Relaxed structures: InAlO3

Biaxial strain was applied to InAlO3 in the (0001) plane. Positive strain is tensile. Indices refer to the conventional cell of the ordered crystal (R3c). The atoms and the rest of the lattice relaxed, so that the only stress is the imposed one.

InAlO3 (R3c), +0.75% biaxial strain in the (0001) plane, relaxed in PBEsol (VASP):
{"group": "R3c", "cell": {"a": 5.189, "c": 13.265}, "sites": [["Al", "6a", 0, 0, 0.149], ["In", "6a", 0, 0, 0.3708], ["O", "18b", 0.011, 0.4001, 0.4101]]}

InAlO3 (R3c), +1.5% biaxial strain in the (0001) plane, relaxed in PBEsol (VASP):
{"group": "R3c", "cell": {"a": 5.228, "c": 13.194}, "sites": [["Al", "6a", 0, 0, 0.1486], ["In", "6a", 0, 0, 0.3713], ["O", "18b", 0.0113, 0.3995, 0.41]]}

InAlO3 (R3c), +2.25% biaxial strain in the (0001) plane, relaxed in PBEsol (VASP):
{"group": "R3c", "cell": {"a": 5.266, "c": 13.125}, "sites": [["Al", "6a", 0, 0, 0.1483], ["In", "6a", 0, 0, 0.3718], ["O", "18b", 0.0115, 0.3989, 0.41]]}

InAlO3 (R3c), +2.25% biaxial strain in the (0001) plane, other dimensions held, relaxed in PBEsol (VASP):
{"group": "R3c", "cell": {"a": 5.266, "c": 13.337}, "sites": [["Al", "6a", 0, 0, 0.1484], ["In", "6a", 0, 0, 0.3697], ["O", "18b", 0.0117, 0.3983, 0.4106]]}
